Relaxed structures: TaNbCN

Biaxial strain was applied to TaNbCN in the (0001) plane. Positive strain is tensile. The atoms and the rest of the lattice relaxed, so that the only stress is the imposed one.

TaNbCN (P3m1), -0.5% biaxial strain in the (0001) plane, relaxed in PBE (VASP):
{"group": "P3m1", "cell": {"a": 3.02, "c": 5.512}, "sites": [["C", "1a", 0, 0, 0.4993], ["N", "1a", 0, 0, 0.0011], ["Nb", "1c", "2/3", "1/3", 0.7439], ["Ta", "1b", "1/3", "2/3", 0.2557]]}

TaNbCN (P3m1), +0.5% biaxial strain in the (0001) plane, relaxed in PBE (VASP):
{"group": "P3m1", "cell": {"a": 3.05, "c": 5.483}, "sites": [["C", "1a", 0, 0, 0.4991], ["N", "1a", 0, 0, 0.0012], ["Nb", "1c", "2/3", "1/3", 0.744], ["Ta", "1b", "1/3", "2/3", 0.2556]]}

TaNbCN (P3m1), +1% biaxial strain in the (0001) plane, relaxed in PBE (VASP):
{"group": "P3m1", "cell": {"a": 3.065, "c": 5.468}, "sites": [["C", "1a", 0, 0, 0.4991], ["N", "1a", 0, 0, 0.0013], ["Nb", "1c", "2/3", "1/3", 0.7441], ["Ta", "1b", "1/3", "2/3", 0.2556]]}

TaNbCN (P3m1), +1% biaxial strain in the (0001) plane, other dimensions held, relaxed in PBE (VASP):
{"group": "P3m1", "cell": {"a": 3.065, "c": 5.498}, "sites": [["C", "1a", 0, 0, 0.499], ["N", "1a", 0, 0, 0.0013], ["Nb", "1c", "2/3", "1/3", 0.7438], ["Ta", "1b", "1/3", "2/3", 0.2558]]}
